Relaxed structures: TiMoN2

In TiMoN2 at 15 GPa, every Mo atom was replaced by Cr, Ta or W. Each began in the structure of TiMoN2, and the atoms and the lattice relaxed at 15 GPa within its symmetry.

TiCrN2 (P-3m1), at 15 GPa, relaxed in PBEsol (VASP) (doubtful):
{"group": "P-3m1", "cell": {"a": 2.716, "c": 5.193}, "sites": [["Cr", "1b", 0, 0, 0.5], ["N", "2d", "1/3", "2/3", 0.739], ["Ti", "1a", 0, 0, 0]]}

TiTaN2 (P-3m1), at 15 GPa, relaxed in PBEsol (VASP):
{"group": "P-3m1", "cell": {"a": 2.859, "c": 5.49}, "sites": [["N", "2d", "1/3", "2/3", 0.7603], ["Ta", "1b", 0, 0, 0.5], ["Ti", "1a", 0, 0, 0]]}

TiWN2 (P-3m1), at 15 GPa, relaxed in PBEsol (VASP):
{"group": "P-3m1", "cell": {"a": 2.789, "c": 5.532}, "sites": [["N", "2d", "1/3", "2/3", 0.758], ["Ti", "1a", 0, 0, 0], ["W", "1b", 0, 0, 0.5]]}
